Relaxed structures: Rh2Co4Ni

Films of Rh2Co4Ni with (100) faces were cut to different thicknesses. Each has the bulk's composition, and bare surfaces. Indices refer to the conventional cell of the ordered crystal (Imm2). The in-plane lattice was held at the bulk's, and all atoms relaxed.

The (100) surface of Rh2Co4Ni (Imm2), 3.9 Å film, spin-polarized, relaxed in PBE:
21
Lattice="3.59 0 0 0 18.0093 0 0 0 15.5931" pbc="T T F"
Rh 1.795 3.943 6.496
Rh 1.795 11.493 6.498
Ni 1.795 1.189 6.614
Co 1.795 14.277 6.646
Co 1.795 6.472 6.678
Co 1.795 8.954 6.672
Co 1.795 16.722 6.676
Rh 0 2.517 7.797
Co 0 5.199 7.797
Co 0 7.745 7.797
Ni 0 10.223 7.797
Rh 0 12.911 7.797
Co 0 15.463 7.797
Co 0 17.944 7.797
Co 1.795 6.472 8.915
Co 1.795 8.954 8.921
Co 1.795 14.277 8.947
Co 1.795 16.722 8.917
Ni 1.795 1.189 8.979
Rh 1.795 3.943 9.097
Rh 1.795 11.493 9.095

The (100) surface of Rh2Co4Ni (Imm2), 5.2 Å film, spin-polarized, relaxed in PBE:
28
Lattice="3.59 0 0 0 18.0093 0 0 0 16.8896" pbc="T T F"
Rh 1.795 3.961 6.464
Rh 1.795 11.483 6.49
Ni 1.795 1.171 6.621
Co 1.795 6.472 6.707
Co 1.795 8.942 6.736
Co 1.795 14.274 6.691
Co 1.795 16.735 6.775
Rh 0 2.525 7.698
Co 0 7.71 7.742
Ni 0 10.22 7.742
Rh 0 12.906 7.717
Co 0 5.229 7.75
Co 0 15.474 7.79
Co 0 17.969 7.771
Ni 1.795 1.215 9.148
Co 1.795 6.47 9.099
Co 1.795 8.965 9.119
Co 1.795 14.234 9.139
Co 1.795 16.714 9.148
Rh 1.795 3.901 9.173
Rh 1.795 11.529 9.192
Co 0 7.73 10.115
Co 0 5.269 10.199
Co 0 15.477 10.182
Co 0 17.947 10.153
Ni 0 10.175 10.269
Rh 0 2.479 10.399
Rh 0 12.965 10.426

The (100) surface of Rh2Co4Ni (Imm2), 6.5 Å film, spin-polarized, relaxed in PBE:
35
Lattice="3.59 0 0 0 18.0093 0 0 0 18.1862" pbc="T T F"
Rh 1.795 3.96 6.498
Rh 1.795 11.476 6.498
Ni 1.795 1.161 6.634
Co 1.795 6.48 6.73
Co 1.795 8.92 6.727
Co 1.795 14.307 6.666
Co 1.795 16.727 6.757
Rh 0 2.513 7.703
Rh 0 12.926 7.68
Co 0 5.266 7.78
Co 0 7.726 7.807
Ni 0 10.198 7.771
Co 0 15.465 7.809
Co 0 17.947 7.812
Ni 1.795 1.197 9.093
Rh 1.795 3.899 9.093
Co 1.795 6.467 9.093
Co 1.795 8.966 9.093
Rh 1.795 11.533 9.093
Co 1.795 14.245 9.093
Co 1.795 16.715 9.093
Co 0 5.266 10.407
Co 0 7.726 10.379
Ni 0 10.198 10.415
Co 0 15.465 10.378
Co 0 17.947 10.375
Rh 0 2.513 10.483
Rh 0 12.926 10.506
Co 1.795 16.727 11.429
Co 1.795 6.48 11.456
Co 1.795 8.92 11.459
Co 1.795 14.307 11.52
Ni 1.795 1.161 11.552
Rh 1.795 3.96 11.688
Rh 1.795 11.476 11.688
